Crystal record: ScAg2In4 (P4/mmm)

The starting structure is a calculated one from the Alexandria database (agm005981038).

r2SCAN: meta-GGA DFT (our DFT code), gave the structure
PBEsol: plane-wave DFT (our DFT code), relaxed for itself
PET-OMAD-S: machine-learned potential, relaxed for itself

Computing times, on virtual CPUs of a shared Intel Xeon server
Method | k-points | One run
r2SCAN (our DFT code) | 9×9×6 | 98 s on 1 CPU
PBEsol (our DFT code) | 9×9×6 | 58 s on 1 CPU
SCAN (VASP) | 9×9×6 | not given
HSE06 (our DFT code) | 7×7×5 | 72 s on 6 CPUs
PET-OMAD-S | n/a | under 1 s on 1 CPU
One run is the wall time to compute the 7-atom cell from scratch, at fixed geometry with those k-points, plus any analysis of its bands, orbitals and charges, which differs between methods.

The resistivity is only the part that phonons cause in a perfect, ordered crystal, by the Boltzmann equation with harmonic phonons and no thermal expansion. In tests, half of 74 compounds measured 1.1 to 2 times r2SCAN's value, or 1.2 to 2.1 times PBEsol's, in part from their defects. A quarter measured more, carbides often several times as much, and a few about a third less than was computed. The mean over directions is the inverse of the mean conductivity, and is near a polycrystal's value.

The crystal is tetragonal (P4/mmm). Its primitive cell in JSON:
{"lattice_angstrom": [[4.6672, 0.0, 0.0], [0.0, 4.6672, 0.0], [0.0, 0.0, 7.0945]], "species": ["Sc", "Ag", "Ag", "In", "In", "In", "In"], "fractional": [[0.0, 0.0, 0.0], [0.0, 0.0, 0.5], [0.5, 0.5, 0.0], [0.0, 0.5, 0.271], [0.0, 0.5, 0.729], [0.5, 0.0, 0.271], [0.5, 0.0, 0.729]]}

Property | r2SCAN | PBEsol | PET-OMAD-S
Formation energy (eV/atom) | −0.243 | −0.231 | −0.219
Volume per atom (Å³) | 22.08 | 21.47 | 21.50
Resistivity from phonons at 300 K (mean over directions), in μΩ cm | 17.0 | 16.4 | n/a
Bulk modulus (GPa) | n/a | 74 | 70

It has no band gap in r2SCAN, and the states at the Fermi level are mainly In p and Sc d. It has none in HSE06 either.

At 0 K, r2SCAN finds no imaginary vibration in a supercell of 126 atoms.